Relaxed structures: MoSSe

In MoSSe, every Mo atom was replaced by Nb, Sn or Re. Each began in the structure of MoSSe, and the atoms and the lattice relaxed within its symmetry.

SnSSe (P-6m2), held on the lattice of MoSSe, relaxed in PBE+D3(BJ) (VASP):
{"group": "P-6m2", "cell": {"a": 3.21, "c": 12.4}, "sites": [["S", "2g", 0, 0, 0.3598], ["Se", "2h", "1/3", "2/3", 0.1741], ["Sn", "1a", 0, 0, 0], ["Sn", "1d", "1/3", "2/3", 0.5]]}
